Relaxed structures: UFeS3

In UFeS3, every S atom was replaced by O or Se. Each began in the structure of UFeS3, and the atoms and the lattice relaxed within its symmetry.

UFeS3 (Cmcm), spin-polarized, relaxed in r2SCAN (VASP) (doubtful):
{"group": "Cmcm", "cell": {"a": 3.775, "b": 11.654, "c": 8.739}, "sites": [["Fe", "4a", 0, 0, 0], ["S", "4c", 0, 0.0866, 0.25], ["S", "8f", 0, 0.3625, 0.0596], ["U", "4c", 0, 0.2432, 0.75]]}

UFeSe3 (Cmcm), spin-polarized, relaxed in PBEsol (our DFT code) (doubtful):
{"group": "Cmcm", "cell": {"a": 3.815, "b": 10.679, "c": 9.132}, "sites": [["Fe", "4a", 0, 0, 0], ["Se", "4c", 0, 0.0754, 0.25], ["Se", "8f", 0, 0.3615, 0.0348], ["U", "4c", 0, 0.2152, 0.75]]}

UFeSe3 (Cmcm), spin-polarized, relaxed in LDA (our DFT code) (doubtful):
{"group": "Cmcm", "cell": {"a": 3.783, "b": 10.522, "c": 8.964}, "sites": [["Fe", "4a", 0, 0, 0], ["Se", "4c", 0, 0.0815, 0.25], ["Se", "8f", 0, 0.3641, 0.0288], ["U", "4c", 0, 0.2078, 0.75]]}

UFeSe3 (Cmcm), spin-polarized, relaxed in r2SCAN (VASP) (doubtful):
{"group": "Cmcm", "cell": {"a": 3.94, "b": 12.254, "c": 9.185}, "sites": [["Fe", "4a", 0, 0, 0], ["Se", "4c", 0, 0.0865, 0.25], ["Se", "8f", 0, 0.362, 0.0584], ["U", "4c", 0, 0.2424, 0.75]]}
